Orthorhombic FeRu3CoNi2 from first principles

FeRu3CoNi2 was derived from Fe4CoNi2 (Fmm2; itself made from Fe by substitution) by replacing 75% of the Fe by Ru in an ordered pattern.

We optimised the atoms and lattice with plane-wave r2SCAN, keeping the symmetry. For comparison we relaxed it with the machine-learned potential PET-OMat-S.

Computing times, on virtual CPUs of a shared AMD EPYC server
Method | k-points | One run
r2SCAN | 11×8×8 | 3.9 min on 8 CPUs
PET-OMat-S | n/a | under 1 s on 1 CPU
One run is the wall time to compute the 14-atom cell from scratch, at fixed geometry with those k-points, plus any analysis of its bands, orbitals and charges, which differs between methods.

The cell's proportions changed by 40% as it relaxed. r2SCAN tends to overstate a metal's moments. Bulk FeRu3CoNi2 was computed with parallel spins. At its relaxed geometry under PBEsol, one antiparallel start ends within 15 meV per magnetic atom, so the true order is left open. That test may not hold for r2SCAN, which finds much larger moments.

The crystal is orthorhombic, Amm2 (No. 38), with a = 3.659 Å, b = 3.679 Å, c = 25.330 Å. Its sites are Ru 2a (0, 0, 0.5665), 2b (1/2, 0, 0.0676), 2a (0, 0, 0.1407), 2a (0, 0, 0.7183), 2a (0, 0, 0.8592), 2b (1/2, 0, 0.3595); Fe 2b (1/2, 0, 0.6404), 2b (1/2, 0, 0.2197); Co 2b (1/2, 0, 0.7891), 2a (0, 0, 0.2896); Ni 2a (0, 0, 0.9950), 2b (1/2, 0, 0.4958), 2b (1/2, 0, 0.9293), 2a (0, 0, 0.4293).

Property | Method and value
Formation energy (eV/atom) | PET-OMat-S gives 0.131
Volume per atom (Å³) | PET-OMat-S gives 12.13
Bulk modulus (GPa) | PET-OMat-S gives 186

At 0 K, PET-OMat-S finds no imaginary vibration in a supercell of 56 atoms. In r2SCAN it is unstable against its elements.